Crystal record: ScHBrI (P63mc)

This crystal was modelled from YHBrI (P63mc) by replacing Y by Sc.

How was it computed?
The geometry is from HSE06+D3 (VASP, 520 eV cutoff) under symmetry constraints. Values from r2SCAN+D3(BJ) (our DFT code), the machine-learned potential PET-MAD-S 1.6+D3(BJ) and r2SCAN+rVV10 (our DFT code) follow a separate relaxation.

Computing times, on virtual CPUs of a shared AMD EPYC server
Method | k-points | One run
HSE06+D3 (VASP) | 4×4×1 | not given
r2SCAN+D3(BJ) (our DFT code) | 8×8×2 | 28 s on 1 CPU
r2SCAN+rVV10 (our DFT code) | 8×8×2 | 20 s on 1 CPU
DD-PBE0 (VASP) | 5×5×1 | not given
PET-MAD-S 1.6+D3(BJ) | n/a | under 1 s on 1 CPU
One run is the wall time to compute the 8-atom cell from scratch, at fixed geometry with those k-points, plus any analysis of its bands, orbitals and charges, which differs between methods. One run of DD-PBE0 (VASP) leaves out the run for its permittivity. Semilocal runs correct the energies, forces and stresses of HSE06+D3 (VASP) for a coarse k-mesh, and a single run's time leaves them out.

Spin-orbit coupling is left out of the properties listed below, though the crystal holds I. The formation energy's elemental references include the Br2 molecule and the I2 molecule. HSE06+D3 (VASP): In tests on layered crystals, this functional mostly had a layer's own lattice within 1%, but put the layers 2 to 3% too far apart. The HSE06+D3 k-mesh is coarse, which can put its gap about 0.05 eV off.

What does the calculation predict?
Property | HSE06+D3 | r2SCAN+D3(BJ) | PET-MAD-S 1.6+D3(BJ) | r2SCAN+rVV10
Band gap (eV) | 3.20 | 2.51 | n/a | 2.49
Formation energy (eV/atom) | n/a | −1.492 | −1.515 | −1.509
Volume per atom (Å³) | 21.93 | 21.49 | 21.25 | 21.49
Bulk modulus (GPa) | n/a | n/a | 33 | n/a
Harmonic-mean electron mass (m_e) | n/a | 1.373 | n/a | 1.354
Harmonic-mean hole mass (m_e) | n/a | 0.83 | n/a | 0.82
Shear modulus (GPa) | n/a | n/a | 21 | n/a
Highest TO phonon at Γ (cm⁻¹) | 942 | 928 | 927 | n/a

In HSE06+D3 the gap is indirect.

What is known of its stability?
At 0 K, HSE06+D3 finds no imaginary vibration at the zone centre.

Where are the atoms?
Hexagonal, P63mc (No. 186), with a = 3.693 Å, c = 14.852 Å
H 2b (1/3, 2/3, 0.0031)
Br 2b (1/3, 2/3, 0.3794)
Sc 2a (0, 0, 0.0001)
I 2b (2/3, 1/3, 0.1372)